Relaxed structures: HfTiN2

Films of HfTiN2 with (11-20) faces were cut to different thicknesses. Each has the bulk's composition, and bare surfaces. The in-plane lattice was held at the bulk's, and all atoms relaxed.

The (11-20) surface of HfTiN2 (P-6m2), 4.5 Å film, relaxed in PBEsol (VASP):
12
Lattice="5.2209 0 0 0 5.2443 0 0 0 16.0278" pbc="T T F"
Hf 2.61 4.125 6.543
N 1.264 2.615 6.589
N 3.957 2.615 6.589
Ti 0 1.176 6.678
Hf 2.61 1.675 8.014
Ti 0 3.54 8.014
N 1.272 5.217 8.014
N 3.949 5.217 8.014
Ti 0 1.176 9.349
N 1.264 2.615 9.438
N 3.957 2.615 9.438
Hf 2.61 4.125 9.484

The (11-20) surface of HfTiN2 (P-6m2), 6.1 Å film, relaxed in PBEsol (VASP):
16
Lattice="5.2209 0 0 0 5.2443 0 0 0 17.5417" pbc="T T F"
Hf 2.61 4.126 6.484
Ti 0 1.144 6.721
N 1.266 2.625 6.654
N 3.955 2.625 6.654
N 1.273 5.231 7.895
N 3.948 5.231 7.895
Hf 2.61 1.693 8.031
Ti 0 3.545 8.016
Ti 0 0.923 9.525
Hf 2.61 4.315 9.511
N 1.273 2.609 9.647
N 3.948 2.609 9.647
Ti 0 3.766 10.821
N 1.266 0.003 10.887
N 3.955 0.003 10.887
Hf 2.61 1.504 11.058

The (11-20) surface of HfTiN2 (P-6m2), 7.6 Å film, relaxed in PBEsol (VASP):
20
Lattice="5.2209 0 0 0 5.2443 0 0 0 19.0556" pbc="T T F"
Hf 2.61 4.134 6.486
N 1.261 2.63 6.631
N 3.96 2.63 6.631
Ti 0 1.141 6.709
N 1.274 5.228 7.942
N 3.947 5.228 7.942
Hf 2.61 1.712 7.999
Ti 0 3.517 8.039
Ti 0 0.902 9.528
N 1.261 2.623 9.528
N 3.959 2.623 9.528
Hf 2.61 4.349 9.528
Ti 0 3.517 11.017
Hf 2.61 1.712 11.056
N 1.274 5.228 11.113
N 3.947 5.228 11.113
Ti 0 1.141 12.346
N 1.261 2.63 12.425
N 3.96 2.63 12.425
Hf 2.61 4.134 12.57

The (11-20) surface of HfTiN2 (P-6m2), 9.1 Å film, relaxed in PBEsol (VASP):
24
Lattice="5.2209 0 0 0 5.2443 0 0 0 20.5694" pbc="T T F"
Hf 2.61 4.137 6.482
N 1.26 2.634 6.637
N 3.961 2.634 6.637
Ti 0 1.142 6.702
N 1.268 5.233 7.938
N 3.953 5.233 7.938
Hf 2.61 1.719 7.998
Ti 0 3.508 8.045
Ti 0 0.888 9.524
Hf 2.61 4.349 9.491
N 1.264 2.617 9.564
N 3.957 2.617 9.564
Ti 0 3.51 11.045
N 1.264 5.239 11.006
N 3.957 5.239 11.006
Hf 2.61 1.727 11.078
Ti 0 0.886 12.524
N 1.268 2.61 12.632
N 3.953 2.61 12.632
Hf 2.61 4.341 12.572
N 1.26 0.012 13.933
N 3.961 0.012 13.933
Ti 0 3.764 13.868
Hf 2.61 1.515 14.088
